Relaxed structures: Fe

One point defect at a time was put into strained Fe: Fe vacancy; Fe interstitial. The perfect cell has 32 atoms. Its lattice was held, and the atoms relaxed.

Fe (I4/mmm), under -1% of biaxial strain in the (001) plane, spin-polarized, relaxed in PBE (VASP):
{"group": "I4/mmm", "cell": {"a": 2.395, "c": 3.709}, "sites": [["Fe", "2a", 0, 0, 0]]}

A neutral Fe vacancy in Fe (I4/mmm), under -1% of biaxial strain in the (001) plane, 32-atom cell, spin-polarized, relaxed in PBE (VASP):
{"group": "I4/mmm", "cell": {"a": 9.578, "c": 7.419}, "sites": [["Fe", "2b", 0, 0, 0.5], ["Fe", "4c", 0, 0.5, 0], ["Fe", "8h", 0.2496, 0.2496, 0], ["Fe", "8i", 0, 0.244, 0], ["Fe", "8j", 0, 0.2506, 0.5], ["Fe", "16k", 0.1247, 0.3753, 0.25], ["Fe", "16m", 0.1245, 0.1245, 0.25]]}

A neutral Fe interstitial in Fe (I4/mmm), under -1% of biaxial strain in the (001) plane, 32-atom cell, spin-polarized, relaxed in PBE (VASP) (doubtful):
{"group": "I4mm", "cell": {"a": 9.578, "c": 7.419}, "sites": [["Fe", "2a", 0, 0, 0.0002], ["Fe", "2a", 0, 0, 0.3692], ["Fe", "2a", 0, 0, 0.7384], ["Fe", "4b", 0, 0.5, 0.3692], ["Fe", "8c", 0.1398, 0.1398, 0.6037], ["Fe", "8c", 0.1398, 0.1398, 0.1348], ["Fe", "8c", 0.2458, 0.2458, 0.8692], ["Fe", "8d", 0, 0.2453, 0.8692], ["Fe", "8d", 0, 0.2536, 0.3692], ["Fe", "16e", 0.1234, 0.3766, 0.1192]]}
